Computed properties of Ni2SnSb (R-3m)

This crystal was modelled from Au2SnSb (R-3m) by replacing Au by Ni.

We optimised the atoms and lattice with plane-wave PBEsol in our DFT code, keeping the symmetry. For comparison we relaxed it with the hybrid HSE06 (our DFT code) and the machine-learned potential MACE-MPA-0.

Computing times, on virtual CPUs of a shared AMD EPYC server
Method | k-points | One run
PBEsol (our DFT code) | 11×11×11 | 27 s on 1 CPU
r2SCAN (our DFT code) | 11×11×11 | 26 s on 1 CPU
MS-PBEl (VASP) | 11×11×11 | not given
HSE06 (our DFT code) | 9×9×9 | 37 s on 6 CPUs
MACE-MPA-0 | n/a | under 1 s on 1 CPU
PBEsol+DMFT (w2dynamics) | 10×10×10 | not given
One run is the wall time to compute the 4-atom cell from scratch, at fixed geometry with those k-points, plus any analysis of its bands, orbitals and charges, which differs between methods. DMFT's k-points and times are for primitive cells, which can have fewer atoms, and one run covers its bands and all the iterations of its loop.

A machine-learned potential finds that this structure, once disturbed, distorts and gains at least 195 meV per atom. PBEsol: This metal's shear constants change too much with the k-mesh or smearing to give. The properties listed below are for a state with no moment on Ni. HSE06 tends to make a metal's bands too wide and its moments too large, so a GGA is often nearer to measurement. The density of states is a broadened average over interpolated bands, and can be 20% or more from the value at the Fermi level itself.

The crystal is trigonal (R-3m). Its primitive cell in JSON:
{"lattice_angstrom": [[-1.1648, 3.1322, -1.9294], [1.1648, -3.1322, -1.9294], [-4.6336, -2.9116, 1.9294]], "species": ["Sn", "Sb", "Ni", "Ni"], "fractional": [[0.0, 0.0, 0.0], [0.0, 0.5, 0.5], [0.4942, 0.2471, 0.7413], [0.5058, 0.7529, 0.2587]]}

Property | Method and value
Formation energy (eV/atom) | PBEsol gives 0.024, HSE06 gives 0.019, MACE-MPA-0 gives 0.043
Volume per atom (Å³) | PBEsol gives 17.27, HSE06 gives 17.29, MACE-MPA-0 gives 18.21
Bulk modulus (GPa) | PBEsol gives 109, HSE06 gives 103
Density of states at E_F (states/eV per atom) | PBEsol gives 0.63, HSE06 gives 0.48
Highest phonon at Γ (cm⁻¹) | PBEsol gives 175, HSE06 gives 163, MACE-MPA-0 gives 160

It has no band gap in PBEsol. It has none in HSE06 either. Dynamical mean-field theory (PBEsol+DMFT in w2dynamics; U = 8.5 eV and J = 0.93 eV on Ni d; a static U of 2 eV on Sb p) describes the paramagnet at 600 K. Such results depend on U and J, and some true Mott insulators stay metals. The paramagnet is a Fermi liquid. It has a mass enhancement of 1.2 and no large unscreened d moment.

At 0 K, MACE-MPA-0 finds almost no stiffness against one strain. In PBEsol it is unstable against its elements.